Crystal record: Ca2SiGeO6 (Pmc21)

Ca2SiGeO6 was modelled from BaSiO3 (P212121) by replacing 50% of the Si by Ge in an ordered pattern, then replacing Ba by Ca.

We optimised the atoms and lattice with plane-wave PBEsol in our DFT code, keeping the symmetry. We then ran G0W0@r2SCAN (VASP) on the result.

Computing times, on virtual CPUs of a shared AMD EPYC server
Method | k-points | One run
PBEsol (our DFT code) | 5×4×2 | 60 s on 1 CPU
r2SCAN (our DFT code) | 5×4×2 | 43 s on 1 CPU
MS0 (VASP) | 5×4×2 | not given
PBE0 (our DFT code) | 3×2×1 | 53 s on 1 CPU
HSE06 (VASP) | 3×2×1 | not given
G0W0@r2SCAN (VASP) | 4×3×1 | not given
evGW@r2SCAN (VASP) | 4×3×1 | not given
G0W0+BSE (VASP) | 5×4×2 | not given
One run is the wall time to compute the 20-atom cell from scratch, at fixed geometry with those k-points, plus any analysis of its bands, orbitals and charges, which differs between methods. The time of a method with +BSE in its name includes its semilocal bands and screening, but not the run whose gap it borrows.

The cell's proportions changed by 25% as it relaxed. The G0W0@r2SCAN gap is rough, as its basis and k-mesh aren't fully converged.

The crystal is orthorhombic (Pmc21). Its primitive cell in POSCAR format:
Ca2SiGeO6
1.0
3.6969 -0.0004 0
0.0006 5.425 0
0 0 12.8036
O Ge Si Ca
12 2 2 4
Direct
0.25 0.2379 0.5592
0.25 0.7621 0.0592
0.75 0.2251 0.452
0.75 0.7749 0.952
0.25 0.1603 0.8992
0.25 0.8397 0.3992
0.75 0.4408 0.1268
0.75 0.5592 0.6268
0.25 0.6405 0.8109
0.25 0.3595 0.3109
0.75 0.9228 0.1799
0.75 0.0772 0.6799
0.25 0.8437 0.917
0.25 0.1563 0.417
0.75 0.7204 0.0853
0.75 0.2796 0.5853
0.25 0.1896 0.1482
0.25 0.8104 0.6482
0.75 0.3652 0.8215
0.75 0.6348 0.3215

At 0 K, PBEsol finds no imaginary vibration at the zone centre, though the machine-learned potential MACE-MPA-0 finds a vibration that is very soft or unstable.

Property | Method and value
Band gap (eV) | PBEsol gives 3.92, G0W0@r2SCAN gives 6.55
Formation energy (eV/atom) | PBEsol gives −2.677
Volume per atom (Å³) | PBEsol gives 12.84
Mean static permittivity | PBEsol gives 15.8

In PBEsol the gap is indirect; the valence edge is mainly O p. evGW@r2SCAN tends to overestimate gaps. The self-consistent evGW@r2SCAN in the program VASP gives a band gap of 7.23 eV. r2SCAN in our DFT code disagrees on the mean static permittivity, giving 33.2. The force field rigid-ion Morse has no result, as it relaxes the crystal to another structure. Excitons were added by the Bethe-Salpeter equation (G0W0+BSE, in VASP), on PBEsol bands moved rigidly to the gap of G0W0@r2SCAN. The equation's k-mesh and limited bands can put its refractive index 5% off, or 10% near the absorption edge. Too narrow a borrowed gap puts the excitons too low by as much, and an index too high. In G0W0+BSE, the mean refractive index at 589 nm is 1.78.